Relaxed structures: NbSe2

In NbSe2, one Nb atom in 16 (site 1 of 3) was replaced by Na or Sn. All runs used one cell of 48 atoms, in which the atoms and the lattice relaxed.

Na substituting for Nb (site 1 of 3) in NbSe2 (P-6m2), 1 in 16, relaxed in r2SCAN+D3(BJ) (our DFT code):
{"group": "P-6m2", "cell": {"a": 6.962, "c": 25.236}, "sites": [["Na", "1a", 0, 0, 0], ["Nb", "1f", "2/3", "1/3", 0.5], ["Nb", "2g", 0, 0, 0.2488], ["Nb", "3j", 0.0212, 0.5106, 0], ["Nb", "3k", 0.16, 0.32, 0.5], ["Nb", "6n", 0.0131, 0.5066, 0.2489], ["Se", "2g", 0, 0, 0.4321], ["Se", "2h", "1/3", "2/3", 0.1817], ["Se", "2h", "1/3", "2/3", 0.3171], ["Se", "2i", "2/3", "1/3", 0.0628], ["Se", "6n", 0.0017, 0.5008, 0.4355], ["Se", "6n", 0.1765, 0.3531, 0.0685], ["Se", "6n", 0.3349, 0.1674, 0.3138], ["Se", "6n", 0.3359, 0.168, 0.1846]]}

Na substituting for Nb (site 1 of 3) in NbSe2 (P-6m2), 1 in 16, relaxed in rVV10 (our DFT code):
{"group": "P-6m2", "cell": {"a": 7.057, "c": 25.425}, "sites": [["Na", "1a", 0, 0, 0], ["Nb", "1f", "2/3", "1/3", 0.5], ["Nb", "2g", 0, 0, 0.2486], ["Nb", "3j", 0.0211, 0.5106, 0], ["Nb", "3k", 0.166, 0.332, 0.5], ["Nb", "6n", 0.0098, 0.5049, 0.2487], ["Se", "2g", 0, 0, 0.4335], ["Se", "2h", "1/3", "2/3", 0.1812], ["Se", "2h", "1/3", "2/3", 0.3171], ["Se", "2i", "2/3", "1/3", 0.0634], ["Se", "6n", 0.1761, 0.3521, 0.0693], ["Se", "6n", 0.3344, 0.1672, 0.3145], ["Se", "6n", 0.3356, 0.1678, 0.1834], ["Se", "6n", 0.5, 0, 0.4338]]}

Na substituting for Nb (site 1 of 3) in NbSe2 (P-6m2), 1 in 16, relaxed in optPBE-vdW (VASP):
{"group": "P-6m2", "cell": {"a": 7.021, "c": 26.16}, "sites": [["Na", "1a", 0, 0, 0], ["Nb", "1f", "2/3", "1/3", 0.5], ["Nb", "2g", 0, 0, 0.2494], ["Nb", "3j", 0.0199, 0.5099, 0], ["Nb", "3k", 0.1623, 0.3245, 0.5], ["Nb", "6n", 0.0096, 0.5048, 0.2495], ["Se", "2g", 0, 0, 0.4342], ["Se", "2h", "1/3", "2/3", 0.184], ["Se", "2h", "1/3", "2/3", 0.3157], ["Se", "2i", "2/3", "1/3", 0.0618], ["Se", "6n", 0.0012, 0.5006, 0.4364], ["Se", "6n", 0.1774, 0.3549, 0.0673], ["Se", "6n", 0.3346, 0.1673, 0.3133], ["Se", "6n", 0.3352, 0.1676, 0.1861]]}

Na substituting for Nb (site 1 of 3) in NbSe2 (P-6m2), 1 in 16, relaxed in HSE06+D3(BJ) (our DFT code):
{"group": "P-6m2", "cell": {"a": 6.83, "c": 24.115}, "sites": [["Na", "1a", 0, 0, 0], ["Nb", "1f", "2/3", "1/3", 0.5], ["Nb", "2g", 0, 0, 0.2483], ["Nb", "3j", 0.0224, 0.5112, 0], ["Nb", "3k", 0.1587, 0.3175, 0.5], ["Nb", "6n", 0.0151, 0.5076, 0.2483], ["Se", "2g", 0, 0, 0.4286], ["Se", "2h", "1/3", "2/3", 0.1776], ["Se", "2h", "1/3", "2/3", 0.3201], ["Se", "2i", "2/3", "1/3", 0.0655], ["Se", "6n", 0.0022, 0.5011, 0.4329], ["Se", "6n", 0.1754, 0.3507, 0.0715], ["Se", "6n", 0.3354, 0.1677, 0.3161], ["Se", "6n", 0.337, 0.1685, 0.1816]]}

Sn substituting for Nb (site 1 of 3) in NbSe2 (P-6m2), 1 in 16, relaxed in r2SCAN+D3(BJ) (our DFT code):
{"group": "P-6m2", "cell": {"a": 6.969, "c": 25.436}, "sites": [["Nb", "1f", "2/3", "1/3", 0.5], ["Nb", "2g", 0, 0, 0.2494], ["Nb", "3j", 0.0157, 0.5078, 0], ["Nb", "3k", 0.1734, 0.3468, 0.5], ["Nb", "6n", 0.5067, 0.0135, 0.2496], ["Se", "2g", 0, 0, 0.4373], ["Se", "2h", "1/3", "2/3", 0.1871], ["Se", "2h", "1/3", "2/3", 0.3125], ["Se", "2i", "2/3", "1/3", 0.0631], ["Se", "6n", 0.1741, 0.3482, 0.068], ["Se", "6n", 0.3307, 0.1653, 0.3154], ["Se", "6n", 0.3311, 0.1655, 0.1842], ["Se", "6n", 0.5012, 0.0023, 0.4344], ["Sn", "1a", 0, 0, 0]]}

Sn substituting for Nb (site 1 of 3) in NbSe2 (P-6m2), 1 in 16, relaxed in optPBE-vdW (VASP):
{"group": "P-6m2", "cell": {"a": 7.04, "c": 26.175}, "sites": [["Nb", "1f", "2/3", "1/3", 0.5], ["Nb", "2g", 0, 0, 0.2496], ["Nb", "3j", 0.0147, 0.5073, 0], ["Nb", "3k", 0.1723, 0.3446, 0.5], ["Nb", "6n", 0.5056, 0.0113, 0.2498], ["Se", "2g", 0, 0, 0.4378], ["Se", "2h", "1/3", "2/3", 0.188], ["Se", "2h", "1/3", "2/3", 0.3121], ["Se", "2i", "2/3", "1/3", 0.0622], ["Se", "6n", 0.1763, 0.3525, 0.0673], ["Se", "6n", 0.3313, 0.1657, 0.3146], ["Se", "6n", 0.3317, 0.1658, 0.1853], ["Se", "6n", 0.5009, 0.0018, 0.4353], ["Sn", "1a", 0, 0, 0]]}

Sn substituting for Nb (site 1 of 3) in NbSe2 (P-6m2), 1 in 16, relaxed in HSE06+D3(BJ) (our DFT code):
{"group": "P-6m2", "cell": {"a": 6.833, "c": 24.241}, "sites": [["Nb", "1f", "2/3", "1/3", 0.5], ["Nb", "2g", 0, 0, 0.249], ["Nb", "3j", 0.0167, 0.5084, 0], ["Nb", "3k", 0.1745, 0.349, 0.5], ["Nb", "6n", 0.5077, 0.0154, 0.2491], ["Se", "2g", 0, 0, 0.4349], ["Se", "2h", "1/3", "2/3", 0.1842], ["Se", "2h", "1/3", "2/3", 0.3146], ["Se", "2i", "2/3", "1/3", 0.0659], ["Se", "6n", 0.174, 0.3481, 0.0715], ["Se", "6n", 0.33, 0.165, 0.3184], ["Se", "6n", 0.3306, 0.1653, 0.1808], ["Se", "6n", 0.5015, 0.0031, 0.431], ["Sn", "1a", 0, 0, 0]]}
